Monoclinic Y6AsBi4Sb from first principles

This crystal was built from Y6AsSb5 (C2/m) by replacing 80% of the Sb by Bi in an ordered pattern.

How was it computed?
VASP relaxed the cell in r2SCAN, with PBE PAW potentials (As, Y_sv, Sb, Bi_d), a 450 eV cutoff, Gaussian smearing of 0.1 eV. A copy was also relaxed with PBEsol (GPAW) and the machine-learned potential SevenNet-l3i5.

Computing times, on virtual CPUs of a shared AMD EPYC server
Method | k-points | One run
r2SCAN (VASP) | 5×5×5 | not given
r2SCAN (GPAW) | 5×5×5 | 15 min on 8 CPUs
PBEsol (GPAW) | 5×5×5 | 5.4 min on 8 CPUs
SevenNet-l3i5 | n/a | under 1 s on 1 CPU
One run is the wall time to compute the 12-atom cell from scratch, at fixed geometry with those k-points, plus any analysis of its bands, orbitals and charges, which differs between methods.

The density of states is a broadened average over interpolated bands, and can be 20% or more from the value at the Fermi level itself.

Where are the atoms?
Monoclinic, C2 (No. 5), with a = 7.632 Å, b = 13.189 Å, c = 7.611 Å, β = 109.4°
As 2b (0, 0.5004, 1/2)
Y 4c (0.235, 0.4985, 0.253), 4c (0.237, 0.3403, 0.742), 4c (0.258, 0.1612, 0.257)
Bi 2a (0, 0.9998, 0), 2a (0, 0.6715, 0), 2b (0, 0.1649, 1/2), 2b (0, 0.8342, 1/2)
Sb 2a (0, 0.3291, 0)

What does the calculation predict?
Method | Formation energy (eV/atom) | Volume per atom (Å³) | Bulk modulus (GPa) | Density of states within 0.4 eV of E_F (states/eV per atom)
r2SCAN | −1.285 | 30.10 | n/a | 0.13
PBEsol | −1.100 | 28.84 | n/a | 0.18
SevenNet-l3i5 | −1.030 | 30.37 | 55 | n/a

It has no band gap in r2SCAN, and the states at the Fermi level are mainly Y d and Bi p.

What is known of its stability?
At 0 K, SevenNet-l3i5 finds no imaginary vibration at the zone centre.